Relaxed structures: Mg6Zn2BN

One point defect at a time was put into Mg6Zn2BN: B vacancy; Zn vacancy; B-on-Zn antisite. The perfect cell has 40 atoms. Its lattice was held, and the atoms relaxed.

Mg6Zn2BN (P4/mmm), relaxed in PBE:
{"group": "P4/mmm", "cell": {"a": 4.447, "c": 8.819}, "sites": [["B", "1c", 0.5, 0.5, 0], ["Mg", "2e", 0, 0.5, 0.5], ["Mg", "2f", 0, 0.5, 0], ["Mg", "2h", 0.5, 0.5, 0.2599], ["N", "1d", 0.5, 0.5, 0.5], ["Zn", "2g", 0, 0, 0.2587]]}

A neutral B vacancy in Mg6Zn2BN (P4/mmm), 40-atom cell, relaxed in PBE:
{"group": "I4/mmm", "cell": {"a": 8.894, "c": 17.637}, "sites": [["B", "2a", 0, 0, 0], ["B", "4c", 0, 0.5, 0], ["Mg", "4e", 0, 0, 0.1284], ["Mg", "4e", 0, 0, 0.3684], ["Mg", "8g", 0, 0.5, 0.1297], ["Mg", "8i", 0, 0.2503, 0], ["Mg", "8j", 0, 0.2446, 0.5], ["Mg", "16n", 0, 0.2497, 0.2473], ["N", "4d", 0, 0.5, 0.25], ["N", "4e", 0, 0, 0.2476], ["Zn", "16m", 0.2415, 0.2415, 0.3757]]}

A neutral Zn vacancy in Mg6Zn2BN (P4/mmm), 40-atom cell, relaxed in PBE:
{"group": "I4mm", "cell": {"a": 8.894, "c": 17.637}, "sites": [["B", "8c", 0.2488, 0.2488, 0.4976], ["Mg", "8c", 0.2374, 0.2374, 0.8697], ["Mg", "8c", 0.2486, 0.2486, 0.1294], ["Mg", "8d", 0, 0.2491, 0.0037], ["Mg", "8d", 0, 0.2521, 0.7472], ["Mg", "8d", 0, 0.2525, 0.2465], ["Mg", "8d", 0, 0.2539, 0.5041], ["N", "8c", 0.2463, 0.2463, 0.2512], ["Zn", "2a", 0, 0, 0.1312], ["Zn", "2a", 0, 0, 0.6302], ["Zn", "2a", 0, 0, 0.8665], ["Zn", "4b", 0, 0.5, 0.1291], ["Zn", "4b", 0, 0.5, 0.373]]}

A neutral B-on-Zn antisite in Mg6Zn2BN (P4/mmm), 40-atom cell, relaxed in PBE:
{"group": "I4mm", "cell": {"a": 8.894, "c": 17.637}, "sites": [["B", "2a", 0, 0, 0.3218], ["B", "8c", 0.2487, 0.2487, 0.4934], ["Mg", "8c", 0.199, 0.199, 0.3672], ["Mg", "8c", 0.2458, 0.2458, 0.63], ["Mg", "8d", 0, 0.2398, 0.2417], ["Mg", "8d", 0, 0.2465, 0.0044], ["Mg", "8d", 0, 0.2512, 0.7557], ["Mg", "8d", 0, 0.2556, 0.5104], ["N", "8c", 0.2442, 0.2442, 0.7516], ["Zn", "2a", 0, 0, 0.127], ["Zn", "2a", 0, 0, 0.6299], ["Zn", "2a", 0, 0, 0.882], ["Zn", "4b", 0, 0.5, 0.131], ["Zn", "4b", 0, 0.5, 0.3798]]}
